Relaxed structures: Na2Zn2CTe

In Na2Zn2CTe, every Zn atom was replaced by Mg or Cd. Each began in the structure of Na2Zn2CTe, and the atoms and the lattice relaxed within its symmetry.

Na2Zn2CTe (Pmm2), relaxed in PBEsol (GPAW):
{"group": "Pmm2", "cell": {"a": 3.817, "b": 4.599, "c": 7.108}, "sites": [["C", "1d", 0.5, 0.5, 0.3038], ["Na", "1a", 0, 0, 0.4989], ["Na", "1c", 0.5, 0, 0.0604], ["Te", "1b", 0, 0.5, 0.8225], ["Zn", "1b", 0, 0.5, 0.239], ["Zn", "1d", 0.5, 0.5, 0.5753]]}

Na2Zn2CTe (Pmm2), relaxed in LDA (SIESTA):
{"group": "Pmm2", "cell": {"a": 3.79, "b": 4.464, "c": 7.042}, "sites": [["C", "1d", 0.5, 0.5, 0.3015], ["Na", "1a", 0, 0, 0.4971], ["Na", "1c", 0.5, 0, 0.0665], ["Te", "1b", 0, 0.5, 0.825], ["Zn", "1b", 0, 0.5, 0.2372], ["Zn", "1d", 0.5, 0.5, 0.5727]]}

Na2Mg2CTe (Pmm2), unstable to distortion according to a learned potential, relaxed in LDA (SIESTA):
{"group": "Pmm2", "cell": {"a": 4.142, "b": 4.592, "c": 7.284}, "sites": [["C", "1d", 0.5, 0.5, 0.294], ["Mg", "1b", 0, 0.5, 0.2207], ["Mg", "1d", 0.5, 0.5, 0.5782], ["Na", "1a", 0, 0, 0.5], ["Na", "1c", 0.5, 0, 0.0828], ["Te", "1b", 0, 0.5, 0.8243]]}

Na2Cd2CTe (Pmm2), unstable to distortion according to a learned potential, relaxed in LDA (SIESTA):
{"group": "Pmm2", "cell": {"a": 4.147, "b": 4.517, "c": 7.463}, "sites": [["C", "1d", 0.5, 0.5, 0.291], ["Cd", "1b", 0, 0.5, 0.2262], ["Cd", "1d", 0.5, 0.5, 0.5751], ["Na", "1a", 0, 0, 0.5082], ["Na", "1c", 0.5, 0, 0.0766], ["Te", "1b", 0, 0.5, 0.823]]}

Na2Cd2CTe (Pmm2), held on the lattice of Na2Zn2CTe, relaxed in PBEsol (GPAW):
{"group": "Pmm2", "cell": {"a": 3.818, "b": 4.599, "c": 7.107}, "sites": [["C", "1d", 0.5, 0.5, 0.3005], ["Cd", "1b", 0, 0.5, 0.2234], ["Cd", "1d", 0.5, 0.5, 0.5871], ["Na", "1a", 0, 0, 0.4933], ["Na", "1c", 0.5, 0, 0.0543], ["Te", "1b", 0, 0.5, 0.8415]]}

Na2Cd2CTe (Pmm2), held on the lattice of Na2Zn2CTe, relaxed in LDA (SIESTA):
{"group": "Pmm2", "cell": {"a": 3.791, "b": 4.464, "c": 7.041}, "sites": [["C", "1d", 0.5, 0.5, 0.2989], ["Cd", "1b", 0, 0.5, 0.2239], ["Cd", "1d", 0.5, 0.5, 0.5859], ["Na", "1a", 0, 0, 0.4918], ["Na", "1c", 0.5, 0, 0.0578], ["Te", "1b", 0, 0.5, 0.8418]]}
